Relaxed structures: TiNbSi4

The amount of W in TiNbSi4 was varied, by putting it in place of one Nb atom in cells of 36 and 24 atoms. In each cell the atoms and the lattice relaxed.

W substituting for Nb in TiNbSi4 (C2/m), 16.7% W, relaxed in r2SCAN (VASP):
36
Lattice="-0.0055 3.5178 7.1549 -6.9177 -5.2762 0.0049 6.919 -5.2778 -0.0046" pbc="T T T"
Si -0.772 -8.788 0.876
Si -3.492 -7.037 0.879
Ti 1.457 -7.027 0.904
Ti -5.472 -5.277 0.895
Si -0.76 -5.278 0.879
Si 3.434 -5.276 0.877
Si -3.49 -3.517 0.887
Ti 1.453 -3.527 0.871
Si -0.775 -1.765 0.882
Nb -1.497 -7.035 2.687
Si -3.505 -5.281 2.664
Si 0.819 -5.246 2.686
Si -6.114 -3.515 2.675
Nb -1.494 -3.521 2.683
Si 3.419 -3.52 2.659
Si -3.504 -1.755 2.669
Si 0.816 -1.793 2.68
Nb -1.494 -0.003 2.69
Nb 1.475 -7.023 4.473
Si -0.817 -5.263 4.489
Si 3.494 -5.277 4.495
Si -3.439 -3.517 4.492
W 1.567 -3.517 4.477
Si 6.098 -3.518 4.484
Si -0.82 -1.774 4.487
Si 3.493 -1.758 4.491
Nb 1.474 -0.013 4.467
Si 0.785 -5.245 6.262
Ti -1.468 -3.517 6.261
Si 3.481 -3.518 6.276
Si -3.444 -1.756 6.279
Si 0.785 -1.791 6.256
Ti 5.453 -1.755 6.256
Ti -1.468 -0.004 6.263
Si 3.475 -0.003 6.269
Si 0.77 1.758 6.271

W substituting for Nb in TiNbSi4 (C2/m), 16.7% W, relaxed in PBEsol (VASP):
36
Lattice="-0.0037 3.5101 7.1531 -6.8101 -5.2645 0.0032 6.8108 -5.2655 -0.0034" pbc="T T T"
Si -0.79 -8.769 0.871
Si -3.436 -7.021 0.876
Ti 1.419 -7.012 0.905
Ti -5.4 -5.264 0.892
Si -0.778 -5.266 0.874
Si 3.379 -5.264 0.875
Si -3.433 -3.509 0.884
Ti 1.416 -3.517 0.863
Si -0.79 -1.76 0.876
Nb -1.456 -7.019 2.684
Si -3.454 -5.268 2.661
Si 0.831 -5.236 2.678
Si -5.996 -3.509 2.668
Nb -1.447 -3.512 2.682
Si 3.355 -3.511 2.657
Si -3.452 -1.752 2.665
Si 0.83 -1.785 2.672
Nb -1.454 -0.002 2.686
Nb 1.438 -7.012 4.472
Si -0.827 -5.255 4.493
Si 3.445 -5.265 4.495
Si -3.375 -3.509 4.491
W 1.514 -3.509 4.483
Si 5.977 -3.51 4.489
Si -0.83 -1.765 4.491
Si 3.444 -1.755 4.493
Nb 1.437 -0.008 4.471
Si 0.8 -5.238 6.269
Ti -1.424 -3.509 6.257
Si 3.427 -3.51 6.277
Si -3.388 -1.754 6.279
Si 0.798 -1.783 6.261
Ti 5.385 -1.752 6.257
Ti -1.428 -0.004 6.261
Si 3.424 -0.002 6.271
Si 0.786 1.756 6.273

W substituting for Nb in TiNbSi4 (C2/m), 25% W, relaxed in r2SCAN (VASP):
24
Lattice="-6.9099 1.7561 0.0049 0.0013 7.0291 -0.0011 0.0049 -3.5134 -7.1495" pbc="T T T"
Si -0.759 -1.757 -6.272
Si -3.48 0 -6.27
Si -0.761 1.757 -6.27
Si -3.478 3.515 -6.265
Ti -5.457 5.272 -6.282
Ti -5.456 1.758 -6.233
Si -6.094 -0.025 -4.464
Nb -1.484 -0.008 -4.46
Si -3.493 1.753 -4.485
Si -6.086 3.542 -4.462
Nb -1.493 3.518 -4.464
Si -3.499 5.276 -4.488
Si -3.418 0.002 -2.656
Nb -5.43 1.751 -2.677
Si -0.815 1.77 -2.665
Si -3.427 3.513 -2.659
W -5.354 5.283 -2.68
Si -0.82 5.256 -2.664
Ti -1.455 -0.004 -0.896
Si -3.432 1.755 -0.877
Si -6.118 3.543 -0.895
Ti -1.471 3.516 -0.893
Si -3.439 5.273 -0.878
Si -6.125 7.001 -0.892

W substituting for Nb in TiNbSi4 (C2/m), 25% W, relaxed in PBEsol (VASP):
24
Lattice="-6.8042 1.751 0.0024 0.0018 7.0108 -0.0004 0.0017 -3.505 -7.1515" pbc="T T T"
Si -0.78 -1.754 -6.28
Si -3.43 -0.001 -6.275
Si -0.781 1.752 -6.276
Si -3.428 3.504 -6.269
Ti -5.39 5.257 -6.293
Ti -5.389 1.752 -6.237
Si -5.979 -0.026 -4.476
Nb -1.447 -0.008 -4.465
Si -3.446 1.748 -4.489
Si -5.97 3.532 -4.471
Nb -1.454 3.509 -4.467
Si -3.456 5.262 -4.492
Si -3.36 0.001 -2.656
Nb -5.364 1.744 -2.676
Si -0.827 1.762 -2.661
Si -3.368 3.503 -2.658
Si -0.831 5.245 -2.66
W -5.297 5.271 -2.672
Ti -1.417 -0.005 -0.897
Si -3.378 1.75 -0.876
Si -6 3.531 -0.891
Ti -1.429 3.507 -0.895
Si -3.383 5.259 -0.876
Si -6.008 6.985 -0.886
